Relaxed structures: Fe2Co2Ni

Films of Fe2Co2Ni with (11-20) faces were cut to different thicknesses. Each has the bulk's composition, and bare surfaces. The in-plane lattice was held at the bulk's, and all atoms relaxed.

Fe2Co2Ni (R3m), spin-polarized, relaxed in r2SCAN:
{"group": "R3m", "cell": {"a": 2.51, "c": 30.795}, "sites": [["Co", "3a", 0, 0, 0.0003], ["Co", "3a", 0, 0, 0.199], ["Fe", "3a", 0, 0, 0.4007], ["Fe", "3a", 0, 0, 0.6001], ["Ni", "3a", 0, 0, 0.7999]]}

Fe2Co2Ni (R3m), spin-polarized, relaxed in PBEsol:
{"group": "R3m", "cell": {"a": 2.472, "c": 30.365}, "sites": [["Co", "3a", 0, 0, 0.0004], ["Co", "3a", 0, 0, 0.8001], ["Fe", "3a", 0, 0, 0.4], ["Fe", "3a", 0, 0, 0.5997], ["Ni", "3a", 0, 0, 0.1998]]}

The (11-20) surface of Fe2Co2Ni (R3m), 3.7 Å film, spin-polarized, relaxed in r2SCAN:
15
Lattice="10.3655 -0.0036 0 -0.6063 4.3052 0 0 0 15.4691" pbc="T T F"
Fe 8.149 0.639 6.492
Fe 1.594 3.742 6.516
Ni 3.996 1.22 6.6
Co -0.306 2.23 6.64
Co 5.796 2.945 6.616
Co 10.343 0.072 7.735
Co 6.103 0.746 7.735
Fe 1.883 1.587 7.735
Fe 7.878 2.772 7.735
Ni 3.652 3.382 7.735
Co -0.306 2.23 8.829
Ni 3.996 1.22 8.869
Co 5.796 2.945 8.853
Fe 8.149 0.639 8.977
Fe 1.594 3.742 8.953

The (11-20) surface of Fe2Co2Ni (R3m), 3.7 Å film, spin-polarized, relaxed in PBEsol:
15
Lattice="10.2225 -0.0017 0 -0.5972 4.2403 0 0 0 15.4691" pbc="T T F"
Fe 8.118 0.432 6.541
Ni 3.931 1.275 6.588
Co -0.294 2.13 6.632
Co 5.715 2.949 6.631
Fe 1.49 3.822 6.561
Co 10.206 0.015 7.735
Co 6.007 0.801 7.735
Fe 1.851 1.695 7.735
Fe 7.801 2.536 7.735
Ni 3.593 3.409 7.735
Co -0.294 2.13 8.837
Co 5.715 2.949 8.838
Fe 8.118 0.432 8.928
Ni 3.931 1.275 8.881
Fe 1.49 3.822 8.908

The (11-20) surface of Fe2Co2Ni (R3m), 4.9 Å film, spin-polarized, relaxed in r2SCAN:
20
Lattice="10.3655 -0.0036 0 -0.6063 4.3052 0 0 0 16.7036" pbc="T T F"
Fe 8.079 0.756 6.384
Fe 1.588 3.782 6.437
Co 5.827 2.806 6.563
Ni 4.031 1.137 6.662
Co -0.321 2.296 6.754
Co 10.34 0.159 7.609
Ni 3.677 3.286 7.616
Co 6.139 0.602 7.682
Fe 1.886 1.606 7.689
Fe 7.854 2.925 7.668
Fe 8.157 0.773 9.036
Co 5.836 2.755 9.021
Fe 1.583 3.759 9.015
Ni 3.98 1.133 9.087
Co 10.037 2.312 9.094
Co -0.018 0.143 9.95
Ni 3.728 3.29 10.042
Co 6.131 0.653 10.14
Fe 1.891 1.63 10.267
Fe 7.775 2.908 10.32

The (11-20) surface of Fe2Co2Ni (R3m), 4.9 Å film, spin-polarized, relaxed in PBEsol:
20
Lattice="10.2225 -0.0017 0 -0.5972 4.2403 0 0 0 16.7036" pbc="T T F"
Fe 8.111 0.447 6.5
Fe 1.477 3.819 6.517
Ni 3.919 1.27 6.632
Co -0.293 2.131 6.673
Co 5.724 2.928 6.677
Co 10.214 0.019 7.669
Co 6.028 0.805 7.68
Fe 1.829 1.687 7.711
Fe 7.821 2.569 7.694
Ni 3.593 3.398 7.661
Fe 8.12 0.449 9.01
Ni 3.892 1.278 9.042
Co 9.915 2.14 9.035
Co 5.73 2.925 9.023
Fe 1.53 3.807 8.993
Co 0.006 0.011 10.031
Co 6.023 0.808 10.027
Ni 3.621 3.39 10.072
Fe 1.776 1.698 10.186
Fe 7.813 2.567 10.204

The (11-20) surface of Fe2Co2Ni (R3m), 6.2 Å film, spin-polarized, relaxed in r2SCAN:
25
Lattice="10.3655 -0.0036 0 -0.6063 4.3052 0 0 0 17.9381" pbc="T T F"
Fe 8.06 0.571 6.324
Fe 1.459 3.785 6.513
Ni 3.982 1.161 6.633
Co 5.836 2.864 6.61
Co 9.933 2.085 6.651
Fe 7.925 2.821 7.633
Co 0.002 0.115 7.684
Co 6.15 0.731 7.684
Fe 1.898 1.676 7.656
Ni 3.683 3.357 7.702
Fe 8.262 0.73 8.969
Ni 4.035 1.238 8.969
Co -0.192 2.352 8.969
Co 5.828 2.94 8.969
Fe 1.627 3.873 8.969
Ni 3.683 3.357 10.236
Co 0.002 0.115 10.254
Co 6.15 0.731 10.255
Fe 1.898 1.676 10.282
Fe 7.925 2.821 10.305
Ni 3.982 1.161 11.305
Co 9.933 2.085 11.287
Co 5.836 2.864 11.328
Fe 1.459 3.785 11.425
Fe 8.06 0.571 11.614

The (11-20) surface of Fe2Co2Ni (R3m), 6.2 Å film, spin-polarized, relaxed in PBEsol:
25
Lattice="10.2225 -0.0017 0 -0.5972 4.2403 0 0 0 17.9381" pbc="T T F"
Fe 8.088 0.454 6.482
Fe 1.486 3.806 6.514
Ni 3.923 1.264 6.616
Co 9.92 2.109 6.639
Co 5.726 2.946 6.654
Co 10.216 0.014 7.695
Co 6.022 0.81 7.699
Fe 1.828 1.68 7.684
Fe 7.821 2.574 7.684
Ni 3.594 3.397 7.697
Fe 8.124 0.463 8.969
Ni 3.92 1.271 8.969
Co -0.294 2.134 8.969
Co 5.73 2.959 8.969
Fe 1.52 3.806 8.969
Co 10.216 0.014 10.243
Co 6.022 0.81 10.239
Ni 3.594 3.397 10.241
Fe 1.828 1.68 10.254
Fe 7.821 2.574 10.254
Ni 3.923 1.264 11.322
Co 9.92 2.109 11.299
Co 5.726 2.946 11.284
Fe 1.486 3.806 11.424
Fe 8.088 0.454 11.456

The (11-20) surface of Fe2Co2Ni (R3m), 7.4 Å film, spin-polarized, relaxed in r2SCAN:
30
Lattice="10.3655 -0.0036 0 -0.6063 4.3052 0 0 0 19.1727" pbc="T T F"
Fe 8.023 0.633 6.243
Co 5.797 2.796 6.527
Fe 1.398 3.757 6.526
Ni 3.965 1.104 6.659
Co 9.918 2.088 6.709
Fe 7.853 2.886 7.542
Co 6.163 0.659 7.629
Co 10.321 0.1 7.691
Fe 1.869 1.65 7.683
Ni 3.699 3.285 7.688
Fe 8.24 0.811 8.907
Fe 1.671 3.867 8.946
Ni 4.087 1.186 9.011
Co -0.223 2.402 9.013
Co 5.896 2.883 8.953
Co 0.08 0.249 10.16
Co 6.199 0.73 10.219
Fe 1.974 1.714 10.227
Ni 3.784 3.339 10.162
Fe 7.937 2.964 10.266
Ni 4.003 1.132 11.485
Co 10.018 2.252 11.482
Co 5.86 2.812 11.544
Fe 1.565 3.803 11.489
Fe 8.156 0.733 11.63
Ni 3.662 3.257 12.513
Co 9.615 4.241 12.464
Co 6.101 0.643 12.646
Fe 1.702 1.604 12.646
Fe 7.72 2.786 12.93

The (11-20) surface of Fe2Co2Ni (R3m), 7.4 Å film, spin-polarized, relaxed in PBEsol:
30
Lattice="10.2225 -0.0017 0 -0.5972 4.2403 0 0 0 19.1727" pbc="T T F"
Fe 8.094 0.422 6.478
Fe 1.5 3.828 6.497
Ni 3.927 1.272 6.62
Co -0.281 2.123 6.661
Co 5.708 2.949 6.673
Co 10.209 0.003 7.659
Co 6.019 0.817 7.688
Fe 1.833 1.693 7.682
Fe 7.816 2.544 7.679
Ni 3.595 3.406 7.709
Fe 8.131 0.432 8.949
Fe 1.497 3.821 8.94
Ni 3.905 1.281 8.994
Co 9.916 2.118 8.995
Co 5.73 2.958 8.997
Co 6.028 0.838 10.175
Fe 1.795 1.701 10.233
Fe 7.833 2.552 10.223
Ni 3.607 3.401 10.179
Co 9.618 4.238 10.177
Fe 8.114 0.423 11.494
Ni 3.893 1.286 11.464
Co 9.911 2.124 11.514
Co 5.72 2.937 11.484
Fe 1.534 3.813 11.491
Co 0.018 0.003 12.512
Co 6.007 0.829 12.499
Ni 3.629 3.392 12.553
Fe 1.798 1.708 12.676
Fe 7.795 2.542 12.695
